Relaxed structures: CoPdNiSi6

In CoPdNiSi6, every Pd atom was replaced by Ru, Ir or Pt. Each began in the structure of CoPdNiSi6, and the atoms and the lattice relaxed within its symmetry.

CoRuNiSi6 (P3m1), unstable to distortion according to a learned potential, relaxed in r2SCAN (VASP):
{"group": "P3m1", "cell": {"a": 3.819, "c": 9.541}, "sites": [["Co", "1b", "1/3", "2/3", 0.324], ["Ni", "1a", 0, 0, 0.0082], ["Ru", "1c", "2/3", "1/3", 0.6693], ["Si", "1a", 0, 0, 0.2549], ["Si", "1a", 0, 0, 0.7627], ["Si", "1b", "1/3", "2/3", 0.0873], ["Si", "1b", "1/3", "2/3", 0.5615], ["Si", "1c", "2/3", "1/3", 0.407], ["Si", "1c", "2/3", "1/3", 0.925]]}

CoIrNiSi6 (P3m1), relaxed in r2SCAN (VASP):
{"group": "P3m1", "cell": {"a": 3.848, "c": 9.499}, "sites": [["Co", "1b", "1/3", "2/3", 0.3255], ["Ir", "1c", "2/3", "1/3", 0.6684], ["Ni", "1a", 0, 0, 0.0068], ["Si", "1a", 0, 0, 0.2547], ["Si", "1a", 0, 0, 0.7626], ["Si", "1b", "1/3", "2/3", 0.0879], ["Si", "1b", "1/3", "2/3", 0.5631], ["Si", "1c", "2/3", "1/3", 0.4042], ["Si", "1c", "2/3", "1/3", 0.9268]]}

CoPtNiSi6 (P3m1), relaxed in r2SCAN (VASP):
{"group": "P3m1", "cell": {"a": 3.838, "c": 9.685}, "sites": [["Co", "1b", "1/3", "2/3", 0.3266], ["Ni", "1a", 0, 0, 0.006], ["Pt", "1c", "2/3", "1/3", 0.6675], ["Si", "1a", 0, 0, 0.2506], ["Si", "1a", 0, 0, 0.7689], ["Si", "1b", "1/3", "2/3", 0.0928], ["Si", "1b", "1/3", "2/3", 0.5586], ["Si", "1c", "2/3", "1/3", 0.4002], ["Si", "1c", "2/3", "1/3", 0.9288]]}

CoPtNiSi6 (P3m1), relaxed in PBEsol (VASP):
{"group": "P3m1", "cell": {"a": 3.84, "c": 9.682}, "sites": [["Co", "1b", "1/3", "2/3", 0.3267], ["Ni", "1a", 0, 0, 0.006], ["Pt", "1c", "2/3", "1/3", 0.6673], ["Si", "1a", 0, 0, 0.2508], ["Si", "1a", 0, 0, 0.7682], ["Si", "1b", "1/3", "2/3", 0.0927], ["Si", "1b", "1/3", "2/3", 0.5593], ["Si", "1c", "2/3", "1/3", 0.4002], ["Si", "1c", "2/3", "1/3", 0.9288]]}
